Relaxed structures: Se3Te2

Biaxial strain was applied to Se3Te2 in the (001) plane. Positive strain is tensile. The atoms and the rest of the lattice relaxed, so that the only stress is the imposed one.

Se3Te2 (Cc), +1.2% biaxial strain in the (001) plane, relaxed in rev-vdW-DF2 (VASP):
{"group": "Cc", "cell": {"a": 8.849, "b": 13.873, "c": 6.522, "beta": 117.91}, "sites": [["Se", "4a", 0.1454, 0.3643, 0.5186], ["Se", "4a", 0.346, 0.1276, 0.9402], ["Se", "4a", 0.4678, 0.4555, 0.4886], ["Te", "4a", 0.2101, 0.1821, 0.5172], ["Te", "4a", 0.2983, 0.4033, 0.0611]]}

Se3Te2 (Cc), +2.4% biaxial strain in the (001) plane, relaxed in rev-vdW-DF2 (VASP):
{"group": "Cc", "cell": {"a": 8.954, "b": 14.038, "c": 6.563, "beta": 119.14}, "sites": [["Se", "4a", 0.1454, 0.3644, 0.5174], ["Se", "4a", 0.3486, 0.1289, 0.9387], ["Se", "4a", 0.4686, 0.4572, 0.492], ["Te", "4a", 0.2058, 0.184, 0.5144], ["Te", "4a", 0.2993, 0.4046, 0.0632]]}

Se3Te2 (Cc), +3.6% biaxial strain in the (001) plane, relaxed in rev-vdW-DF2 (VASP):
{"group": "Cc", "cell": {"a": 9.061, "b": 14.202, "c": 6.611, "beta": 120.37}, "sites": [["Se", "4a", 0.0305, 0.0413, 0.0052], ["Se", "4a", 0.1487, 0.37, 0.5623], ["Se", "4a", 0.3546, 0.1362, 0.9835], ["Te", "4a", 0.1995, 0.094, 0.4352], ["Te", "4a", 0.2989, 0.3149, 0.9881]]}

Se3Te2 (Cc), +3.6% biaxial strain in the (001) plane, other dimensions held, relaxed in rev-vdW-DF2 (VASP):
{"group": "Cc", "cell": {"a": 9.059, "b": 14.202, "c": 6.521, "beta": 117.43}, "sites": [["Se", "4a", 0.0378, 0.0436, 0.0133], ["Se", "4a", 0.1468, 0.3675, 0.5576], ["Se", "4a", 0.3566, 0.1391, 0.9857], ["Te", "4a", 0.2019, 0.0939, 0.4374], ["Te", "4a", 0.2892, 0.3168, 0.9803]]}
